Relaxed structures: Ge2SiN4

In Ge2SiN4, a fraction x of the Si atoms was replaced by Sn. Every composition used one cell of 14 atoms with 2 of these sites, and the atoms and the lattice relaxed.

Ge4SnSiN8 (R3m), relaxed in PBE:
{"group": "R3m", "cell": {"a": 5.907, "c": 14.593}, "sites": [["Ge", "3a", 0, 0, 0.2529], ["Ge", "9b", 0.167, 0.3341, 0.7081], ["N", "3a", 0, 0, 0.1177], ["N", "3a", 0, 0, 0.6277], ["N", "9b", 0.0005, 0.5003, 0.1199], ["N", "9b", 0.0131, 0.5065, 0.6324], ["Si", "3a", 0, 0, 0.4966], ["Sn", "3a", 0, 0, 0.8741]]}
